Relaxed structures: ZrSnS2Se2

Sheets with different numbers of (100) layers were taken from layered ZrSnS2Se2, stacked as in the bulk. Indices refer to the conventional cell of the ordered crystal (Pm). Each sheet stands free in vacuum, and its atoms and in-plane lattice relaxed.

ZrSnS2Se2 (Pm), relaxed in PBE+D3(BJ) (VASP):
{"group": "Pm", "cell": {"a": 5.907, "b": 3.71, "c": 6.541, "beta": 92.14}, "sites": [["S", "1a", 0.7527, 0, 0.3177], ["S", "1b", 0.2531, 0.5, 0.1647], ["Se", "1a", 0.2669, 0, 0.6628], ["Se", "1b", 0.7272, 0.5, 0.8389], ["Sn", "1b", 0.9807, 0.5, 0.5062], ["Zr", "1a", 0.0194, 0, 0.0097]]}
